Relaxed structures: C18H22Al2O4Se2

Hydrostatic pressure was applied to C18H22Al2O4Se2. The atoms and the lattice relaxed at each pressure.

C18H22Al2O4Se2 (P-1), relaxed in HSE06+D3 (VASP):
{"group": "P-1", "cell": {"a": 7.184, "b": 8.133, "c": 9.796, "alpha": 99.4, "beta": 90.3, "gamma": 108.79}, "sites": [["Al", "2i", 0.2127, 0.1094, 0.8614], ["C", "2i", 0.0155, 0.2448, 0.0809], ["C", "2i", 0.0357, 0.102, 0.7064], ["C", "2i", 0.1833, 0.6987, 0.5863], ["C", "2i", 0.2092, 0.6317, 0.7042], ["C", "2i", 0.3434, 0.7646, 0.5093], ["C", "2i", 0.3928, 0.6257, 0.7434], ["C", "2i", 0.4484, 0.3101, 0.3354], ["C", "2i", 0.4727, 0.2399, 0.4516], ["C", "2i", 0.4968, 0.1702, 0.8566], ["H", "2i", 0.0223, 0.9914, 0.6227], ["H", "2i", 0.0389, 0.6991, 0.5549], ["H", "2i", 0.0879, 0.2222, 0.6614], ["H", "2i", 0.1125, 0.9105, 0.2599], ["H", "2i", 0.3056, 0.3159, 0.3059], ["H", "2i", 0.3237, 0.8187, 0.4185], ["H", "2i", 0.3481, 0.1887, 0.5121], ["H", "2i", 0.4123, 0.5728, 0.835], ["H", "2i", 0.4342, 0.8267, 0.0429], ["H", "2i", 0.4345, 0.7015, 0.1741], ["H", "2i", 0.4657, 0.9284, 0.2178], ["O", "2i", 0.1219, 0.8964, 0.9184], ["O", "2i", 0.1633, 0.2612, 0.0087], ["Se", "2i", 0.0127, 0.4592, 0.1908]]}

C18H22Al2O4Se2 (P-1), relaxed in r2SCAN+D3(BJ) (our DFT code):
{"group": "P-1", "cell": {"a": 7.194, "b": 7.975, "c": 9.658, "alpha": 99.74, "beta": 90.59, "gamma": 109.12}, "sites": [["Al", "2i", 0.2131, 0.1093, 0.8617], ["C", "2i", 0.0184, 0.2506, 0.0804], ["C", "2i", 0.0332, 0.0986, 0.7044], ["C", "2i", 0.1873, 0.698, 0.5849], ["C", "2i", 0.213, 0.6284, 0.7037], ["C", "2i", 0.3478, 0.7666, 0.5078], ["C", "2i", 0.397, 0.6235, 0.7446], ["C", "2i", 0.4438, 0.3095, 0.3344], ["C", "2i", 0.4679, 0.2372, 0.4518], ["C", "2i", 0.4972, 0.1711, 0.8571], ["H", "2i", 0.0168, 0.9845, 0.6192], ["H", "2i", 0.0427, 0.6976, 0.5523], ["H", "2i", 0.0851, 0.2202, 0.6577], ["H", "2i", 0.1142, 0.9128, 0.2613], ["H", "2i", 0.301, 0.3149, 0.3039], ["H", "2i", 0.3283, 0.8217, 0.4159], ["H", "2i", 0.3431, 0.1842, 0.5124], ["H", "2i", 0.416, 0.5691, 0.8371], ["H", "2i", 0.4321, 0.6977, 0.1728], ["H", "2i", 0.4337, 0.8256, 0.0406], ["H", "2i", 0.4652, 0.9295, 0.2184], ["O", "2i", 0.1205, 0.895, 0.9231], ["O", "2i", 0.169, 0.2689, 0.0105], ["Se", "2i", 0.0119, 0.4693, 0.1934]]}

C18H22Al2O4Se2 (P-1), at 1 GPa, relaxed in HSE06+D3 (VASP):
{"group": "P-1", "cell": {"a": 7.027, "b": 7.906, "c": 9.509, "alpha": 100.22, "beta": 91.01, "gamma": 109.17}, "sites": [["Al", "2i", 0.2186, 0.1106, 0.8623], ["C", "2i", 0.0174, 0.2537, 0.082], ["C", "2i", 0.0334, 0.0975, 0.7019], ["C", "2i", 0.1872, 0.6976, 0.5847], ["C", "2i", 0.2179, 0.6247, 0.7021], ["C", "2i", 0.3478, 0.7688, 0.5058], ["C", "2i", 0.407, 0.6181, 0.7393], ["C", "2i", 0.434, 0.3133, 0.3421], ["C", "2i", 0.4628, 0.2371, 0.4577], ["C", "2i", 0.4913, 0.8269, 0.1397], ["H", "2i", 0.0161, 0.9807, 0.6161], ["H", "2i", 0.0381, 0.6979, 0.5547], ["H", "2i", 0.0851, 0.219, 0.6538], ["H", "2i", 0.1168, 0.9145, 0.2624], ["H", "2i", 0.2873, 0.321, 0.3153], ["H", "2i", 0.3245, 0.8274, 0.4153], ["H", "2i", 0.3379, 0.1826, 0.5202], ["H", "2i", 0.4195, 0.6957, 0.1712], ["H", "2i", 0.4218, 0.8204, 0.0344], ["H", "2i", 0.4305, 0.5611, 0.8309], ["H", "2i", 0.4539, 0.9311, 0.2148], ["O", "2i", 0.1231, 0.8941, 0.9217], ["O", "2i", 0.1728, 0.2719, 0.0131], ["Se", "2i", 0.0069, 0.4741, 0.1923]]}

C18H22Al2O4Se2 (P-1), at 1 GPa, relaxed in rVV10 (our DFT code):
{"group": "P-1", "cell": {"a": 7.031, "b": 7.838, "c": 9.473, "alpha": 100.67, "beta": 91.25, "gamma": 109.5}, "sites": [["Al", "2i", 0.2225, 0.1109, 0.8624], ["C", "2i", 0.0201, 0.2594, 0.0819], ["C", "2i", 0.0337, 0.0932, 0.6993], ["C", "2i", 0.1936, 0.6954, 0.5831], ["C", "2i", 0.2247, 0.6207, 0.7011], ["C", "2i", 0.3559, 0.7697, 0.5046], ["C", "2i", 0.4159, 0.6162, 0.7399], ["C", "2i", 0.4234, 0.3118, 0.341], ["C", "2i", 0.4528, 0.2344, 0.4576], ["C", "2i", 0.4843, 0.8248, 0.1375], ["H", "2i", 0.0157, 0.9728, 0.6129], ["H", "2i", 0.0431, 0.6943, 0.5521], ["H", "2i", 0.086, 0.2154, 0.6497], ["H", "2i", 0.1176, 0.9189, 0.2656], ["H", "2i", 0.2751, 0.3179, 0.3132], ["H", "2i", 0.3267, 0.1774, 0.5195], ["H", "2i", 0.3321, 0.8291, 0.4135], ["H", "2i", 0.4125, 0.6902, 0.1673], ["H", "2i", 0.4142, 0.8183, 0.0309], ["H", "2i", 0.4401, 0.5589, 0.8323], ["H", "2i", 0.4452, 0.929, 0.2145], ["O", "2i", 0.1238, 0.8923, 0.9259], ["O", "2i", 0.1798, 0.2793, 0.0155], ["Se", "2i", 0.0058, 0.4857, 0.1945]]}

C18H22Al2O4Se2 (P-1), at 1 GPa, relaxed in r2SCAN+D3(BJ) (our DFT code):
{"group": "P-1", "cell": {"a": 7.028, "b": 7.824, "c": 9.401, "alpha": 100.9, "beta": 91.27, "gamma": 109.59}, "sites": [["Al", "2i", 0.2197, 0.1105, 0.8631], ["C", "2i", 0.019, 0.2575, 0.0818], ["C", "2i", 0.0317, 0.0935, 0.7003], ["C", "2i", 0.191, 0.6972, 0.5843], ["C", "2i", 0.2227, 0.6227, 0.702], ["C", "2i", 0.3519, 0.7712, 0.5054], ["C", "2i", 0.4128, 0.6169, 0.7394], ["C", "2i", 0.4279, 0.3114, 0.3419], ["C", "2i", 0.4578, 0.2336, 0.4578], ["C", "2i", 0.4891, 0.8253, 0.138], ["H", "2i", 0.0117, 0.9739, 0.6128], ["H", "2i", 0.0411, 0.696, 0.554], ["H", "2i", 0.0835, 0.2154, 0.6512], ["H", "2i", 0.1181, 0.9177, 0.2639], ["H", "2i", 0.2805, 0.3181, 0.315], ["H", "2i", 0.3278, 0.8307, 0.4148], ["H", "2i", 0.3329, 0.1767, 0.5201], ["H", "2i", 0.4164, 0.6917, 0.1681], ["H", "2i", 0.4186, 0.818, 0.0313], ["H", "2i", 0.4367, 0.5587, 0.8311], ["H", "2i", 0.4509, 0.9299, 0.2148], ["O", "2i", 0.1223, 0.8938, 0.9252], ["O", "2i", 0.177, 0.2775, 0.0155], ["Se", "2i", 0.0038, 0.4813, 0.1932]]}

C18H22Al2O4Se2 (P-1), at 2 GPa, relaxed in HSE06+D3 (VASP):
{"group": "P-1", "cell": {"a": 6.953, "b": 7.752, "c": 9.325, "alpha": 100.58, "beta": 91.35, "gamma": 109.5}, "sites": [["Al", "2i", 0.2219, 0.1106, 0.8626], ["C", "2i", 0.0206, 0.2598, 0.0823], ["C", "2i", 0.0313, 0.0938, 0.6996], ["C", "2i", 0.1888, 0.6969, 0.5838], ["C", "2i", 0.2207, 0.6201, 0.7015], ["C", "2i", 0.3503, 0.7711, 0.5039], ["C", "2i", 0.4121, 0.6129, 0.7381], ["C", "2i", 0.4281, 0.3159, 0.3446], ["C", "2i", 0.4583, 0.2361, 0.4606], ["C", "2i", 0.4851, 0.8263, 0.1384], ["H", "2i", 0.0107, 0.9724, 0.6128], ["H", "2i", 0.0376, 0.6971, 0.5542], ["H", "2i", 0.0824, 0.216, 0.6489], ["H", "2i", 0.1192, 0.9178, 0.2626], ["H", "2i", 0.2798, 0.3248, 0.3189], ["H", "2i", 0.326, 0.8329, 0.4134], ["H", "2i", 0.3329, 0.1796, 0.5241], ["H", "2i", 0.4126, 0.6936, 0.1722], ["H", "2i", 0.415, 0.8156, 0.0298], ["H", "2i", 0.4367, 0.5531, 0.83], ["H", "2i", 0.4477, 0.9344, 0.213], ["O", "2i", 0.1227, 0.8922, 0.9249], ["O", "2i", 0.1799, 0.279, 0.0154], ["Se", "2i", 0.0066, 0.4838, 0.1935]]}

C18H22Al2O4Se2 (P-1), at 2 GPa, relaxed in rVV10 (our DFT code):
{"group": "P-1", "cell": {"a": 6.956, "b": 7.717, "c": 9.32, "alpha": 101.05, "beta": 91.57, "gamma": 109.64}, "sites": [["Al", "2i", 0.2257, 0.1115, 0.8629], ["C", "2i", 0.022, 0.2635, 0.0826], ["C", "2i", 0.0317, 0.09, 0.6975], ["C", "2i", 0.1943, 0.6951, 0.5823], ["C", "2i", 0.2284, 0.6179, 0.7004], ["C", "2i", 0.3566, 0.7726, 0.5027], ["C", "2i", 0.417, 0.3121, 0.3446], ["C", "2i", 0.4224, 0.613, 0.7378], ["C", "2i", 0.4494, 0.232, 0.4611], ["C", "2i", 0.4787, 0.8241, 0.1362], ["H", "2i", 0.0114, 0.9654, 0.6107], ["H", "2i", 0.0412, 0.6933, 0.5521], ["H", "2i", 0.0823, 0.2117, 0.6449], ["H", "2i", 0.1201, 0.9218, 0.2656], ["H", "2i", 0.2666, 0.3185, 0.3182], ["H", "2i", 0.3235, 0.1726, 0.524], ["H", "2i", 0.3306, 0.8342, 0.4118], ["H", "2i", 0.4058, 0.6885, 0.1678], ["H", "2i", 0.4082, 0.8141, 0.0266], ["H", "2i", 0.4396, 0.9322, 0.2126], ["H", "2i", 0.449, 0.5537, 0.8302], ["O", "2i", 0.1235, 0.8918, 0.9283], ["O", "2i", 0.1856, 0.2849, 0.0182], ["Se", "2i", 0.0034, 0.4926, 0.1951]]}

C18H22Al2O4Se2 (P-1), at 2 GPa, relaxed in r2SCAN+D3(BJ) (our DFT code):
{"group": "P-1", "cell": {"a": 6.947, "b": 7.696, "c": 9.241, "alpha": 101.24, "beta": 91.6, "gamma": 109.8}, "sites": [["Al", "2i", 0.2232, 0.1111, 0.8634], ["C", "2i", 0.0209, 0.262, 0.0823], ["C", "2i", 0.03, 0.0905, 0.6982], ["C", "2i", 0.1923, 0.6966, 0.5832], ["C", "2i", 0.2263, 0.6193, 0.7012], ["C", "2i", 0.3537, 0.7734, 0.5034], ["C", "2i", 0.4191, 0.6133, 0.7377], ["C", "2i", 0.4212, 0.3125, 0.345], ["C", "2i", 0.4534, 0.2319, 0.4611], ["C", "2i", 0.4826, 0.8242, 0.1367], ["H", "2i", 0.0075, 0.9666, 0.6102], ["H", "2i", 0.0399, 0.6947, 0.5534], ["H", "2i", 0.0799, 0.2121, 0.6461], ["H", "2i", 0.1204, 0.9208, 0.2639], ["H", "2i", 0.2718, 0.3198, 0.3193], ["H", "2i", 0.3278, 0.8351, 0.4126], ["H", "2i", 0.3283, 0.1732, 0.5245], ["H", "2i", 0.4091, 0.6899, 0.1692], ["H", "2i", 0.4112, 0.8126, 0.0269], ["H", "2i", 0.4447, 0.933, 0.2126], ["H", "2i", 0.4449, 0.5532, 0.8297], ["O", "2i", 0.1225, 0.8931, 0.9279], ["O", "2i", 0.1829, 0.2834, 0.018], ["Se", "2i", 0.0021, 0.4888, 0.194]]}

C18H22Al2O4Se2 (P-1), at 3 GPa, relaxed in HSE06+D3 (VASP):
{"group": "P-1", "cell": {"a": 6.922, "b": 7.628, "c": 9.177, "alpha": 100.59, "beta": 91.51, "gamma": 109.81}, "sites": [["Al", "2i", 0.2241, 0.11, 0.8627], ["C", "2i", 0.0235, 0.2644, 0.0816], ["C", "2i", 0.0292, 0.0903, 0.6984], ["C", "2i", 0.1911, 0.6975, 0.5831], ["C", "2i", 0.2216, 0.617, 0.7017], ["C", "2i", 0.3542, 0.7737, 0.503], ["C", "2i", 0.4132, 0.6079, 0.7387], ["C", "2i", 0.4255, 0.3189, 0.3445], ["C", "2i", 0.4545, 0.2356, 0.4613], ["C", "2i", 0.4822, 0.8272, 0.138], ["H", "2i", 0.0051, 0.9648, 0.6115], ["H", "2i", 0.0395, 0.6983, 0.5531], ["H", "2i", 0.0791, 0.2123, 0.6444], ["H", "2i", 0.1204, 0.9202, 0.2612], ["H", "2i", 0.2774, 0.3301, 0.3192], ["H", "2i", 0.3281, 0.1779, 0.5254], ["H", "2i", 0.3308, 0.8381, 0.4119], ["H", "2i", 0.4085, 0.693, 0.1734], ["H", "2i", 0.4125, 0.8142, 0.0268], ["H", "2i", 0.4367, 0.5454, 0.8313], ["H", "2i", 0.4448, 0.9384, 0.2121], ["O", "2i", 0.1222, 0.8905, 0.9291], ["O", "2i", 0.186, 0.2846, 0.0166], ["Se", "2i", 0.0088, 0.4909, 0.1945]]}

C18H22Al2O4Se2 (P-1), at 3 GPa, relaxed in rVV10 (our DFT code):
{"group": "P-1", "cell": {"a": 6.954, "b": 7.548, "c": 9.171, "alpha": 100.55, "beta": 91.39, "gamma": 109.73}, "sites": [["Al", "2i", 0.227, 0.1079, 0.8624], ["C", "2i", 0.0269, 0.2692, 0.0805], ["C", "2i", 0.0294, 0.0836, 0.697], ["C", "2i", 0.1955, 0.6939, 0.5798], ["C", "2i", 0.2257, 0.6137, 0.7003], ["C", "2i", 0.3601, 0.7734, 0.5002], ["C", "2i", 0.4185, 0.3153, 0.3422], ["C", "2i", 0.4185, 0.608, 0.7404], ["C", "2i", 0.4473, 0.2325, 0.4613], ["C", "2i", 0.4782, 0.8282, 0.1367], ["H", "2i", 0.0059, 0.9558, 0.6101], ["H", "2i", 0.0432, 0.6924, 0.5477], ["H", "2i", 0.0773, 0.2069, 0.6415], ["H", "2i", 0.1206, 0.9277, 0.2617], ["H", "2i", 0.2688, 0.3225, 0.3142], ["H", "2i", 0.3195, 0.1715, 0.5242], ["H", "2i", 0.3371, 0.8378, 0.4077], ["H", "2i", 0.4053, 0.6906, 0.1711], ["H", "2i", 0.4105, 0.815, 0.0241], ["H", "2i", 0.4367, 0.939, 0.2108], ["H", "2i", 0.4423, 0.5466, 0.835], ["O", "2i", 0.1227, 0.888, 0.9358], ["O", "2i", 0.1929, 0.2902, 0.0175], ["Se", "2i", 0.0113, 0.5006, 0.1978]]}

C18H22Al2O4Se2 (P-1), at 3 GPa, relaxed in r2SCAN+D3(BJ) (our DFT code):
{"group": "P-1", "cell": {"a": 6.927, "b": 7.562, "c": 9.089, "alpha": 101.08, "beta": 91.66, "gamma": 110.08}, "sites": [["Al", "2i", 0.2253, 0.1094, 0.8635], ["C", "2i", 0.0249, 0.267, 0.0811], ["C", "2i", 0.0278, 0.086, 0.6974], ["C", "2i", 0.1934, 0.6966, 0.5823], ["C", "2i", 0.2255, 0.6159, 0.7014], ["C", "2i", 0.3564, 0.7756, 0.502], ["C", "2i", 0.4179, 0.6081, 0.7388], ["C", "2i", 0.4209, 0.3162, 0.3447], ["C", "2i", 0.4512, 0.2318, 0.462], ["C", "2i", 0.48, 0.826, 0.1358], ["H", "2i", 0.0014, 0.9586, 0.609], ["H", "2i", 0.041, 0.6954, 0.5518], ["H", "2i", 0.0761, 0.2084, 0.6426], ["H", "2i", 0.1211, 0.924, 0.2611], ["H", "2i", 0.272, 0.3255, 0.3191], ["H", "2i", 0.3251, 0.1721, 0.526], ["H", "2i", 0.3321, 0.84, 0.4105], ["H", "2i", 0.4056, 0.6891, 0.1687], ["H", "2i", 0.411, 0.8134, 0.0233], ["H", "2i", 0.4402, 0.9363, 0.2113], ["H", "2i", 0.4422, 0.5452, 0.8318], ["O", "2i", 0.1216, 0.8907, 0.9332], ["O", "2i", 0.1898, 0.2888, 0.0188], ["Se", "2i", 0.0066, 0.4961, 0.1953]]}

C18H22Al2O4Se2 (P-1), at 4 GPa, relaxed in HSE06+D3 (VASP):
{"group": "P-1", "cell": {"a": 6.914, "b": 7.449, "c": 9.06, "alpha": 100.24, "beta": 91.3, "gamma": 109.88}, "sites": [["Al", "2i", 0.2262, 0.1078, 0.8627], ["C", "2i", 0.0282, 0.2703, 0.0804], ["C", "2i", 0.0284, 0.0844, 0.6978], ["C", "2i", 0.1934, 0.6953, 0.5806], ["C", "2i", 0.2204, 0.6128, 0.7016], ["C", "2i", 0.3591, 0.7739, 0.5011], ["C", "2i", 0.4111, 0.6036, 0.7417], ["C", "2i", 0.425, 0.321, 0.3409], ["C", "2i", 0.4506, 0.2356, 0.4602], ["C", "2i", 0.4804, 0.8289, 0.1378], ["H", "2i", 0.003, 0.9549, 0.6118], ["H", "2i", 0.0423, 0.6955, 0.5483], ["H", "2i", 0.0755, 0.2072, 0.6403], ["H", "2i", 0.1202, 0.9259, 0.2589], ["H", "2i", 0.2774, 0.3319, 0.3133], ["H", "2i", 0.322, 0.1762, 0.5238], ["H", "2i", 0.3386, 0.8402, 0.4083], ["H", "2i", 0.4082, 0.6938, 0.1777], ["H", "2i", 0.4123, 0.8096, 0.0239], ["H", "2i", 0.4318, 0.5397, 0.8364], ["H", "2i", 0.44, 0.9439, 0.2077], ["O", "2i", 0.1214, 0.8869, 0.9354], ["O", "2i", 0.1929, 0.2902, 0.0169], ["Se", "2i", 0.0154, 0.4996, 0.198]]}

C18H22Al2O4Se2 (P-1), at 4 GPa, relaxed in rVV10 (our DFT code):
{"group": "P-1", "cell": {"a": 6.998, "b": 7.349, "c": 9.054, "alpha": 99.8, "beta": 91.15, "gamma": 110.08}, "sites": [["Al", "2i", 0.2276, 0.1049, 0.8629], ["C", "2i", 0.0271, 0.075, 0.6975], ["C", "2i", 0.0321, 0.2757, 0.078], ["C", "2i", 0.199, 0.6924, 0.5776], ["C", "2i", 0.2219, 0.6088, 0.7011], ["C", "2i", 0.3669, 0.7736, 0.4992], ["C", "2i", 0.4109, 0.601, 0.7455], ["C", "2i", 0.4227, 0.3213, 0.3364], ["C", "2i", 0.4444, 0.2347, 0.4583], ["C", "2i", 0.4798, 0.831, 0.1375], ["H", "2i", 0.0019, 0.9413, 0.6134], ["H", "2i", 0.0494, 0.6915, 0.5421], ["H", "2i", 0.0718, 0.1977, 0.6359], ["H", "2i", 0.1208, 0.9359, 0.2585], ["H", "2i", 0.2761, 0.331, 0.3059], ["H", "2i", 0.3139, 0.1729, 0.5205], ["H", "2i", 0.3494, 0.8414, 0.4049], ["H", "2i", 0.4092, 0.6943, 0.1804], ["H", "2i", 0.4119, 0.8079, 0.0225], ["H", "2i", 0.4293, 0.5374, 0.8425], ["H", "2i", 0.4375, 0.9481, 0.2055], ["O", "2i", 0.1216, 0.883, 0.9445], ["O", "2i", 0.1998, 0.2961, 0.0173], ["Se", "2i", 0.0218, 0.5095, 0.202]]}

C18H22Al2O4Se2 (P-1), at 4 GPa, relaxed in r2SCAN+D3(BJ) (our DFT code):
{"group": "P-1", "cell": {"a": 6.938, "b": 7.377, "c": 8.986, "alpha": 100.4, "beta": 91.42, "gamma": 110.17}, "sites": [["Al", "2i", 0.2266, 0.1069, 0.8637], ["C", "2i", 0.0265, 0.0794, 0.6976], ["C", "2i", 0.0298, 0.2724, 0.0793], ["C", "2i", 0.196, 0.6947, 0.5793], ["C", "2i", 0.2224, 0.6115, 0.7013], ["C", "2i", 0.3621, 0.7751, 0.4999], ["C", "2i", 0.4129, 0.6032, 0.7429], ["C", "2i", 0.4227, 0.3196, 0.3398], ["C", "2i", 0.4475, 0.233, 0.46], ["C", "2i", 0.4802, 0.8289, 0.1368], ["H", "2i", 0.0006, 0.0525, 0.3887], ["H", "2i", 0.045, 0.6932, 0.5455], ["H", "2i", 0.0718, 0.2018, 0.638], ["H", "2i", 0.1212, 0.9307, 0.2585], ["H", "2i", 0.2753, 0.3298, 0.3115], ["H", "2i", 0.3186, 0.1718, 0.5231], ["H", "2i", 0.342, 0.8417, 0.4063], ["H", "2i", 0.4076, 0.6923, 0.1767], ["H", "2i", 0.4117, 0.8086, 0.0218], ["H", "2i", 0.433, 0.5389, 0.8384], ["H", "2i", 0.4391, 0.9444, 0.2071], ["O", "2i", 0.1209, 0.8869, 0.9408], ["O", "2i", 0.1965, 0.2937, 0.0185], ["Se", "2i", 0.0158, 0.504, 0.1996]]}
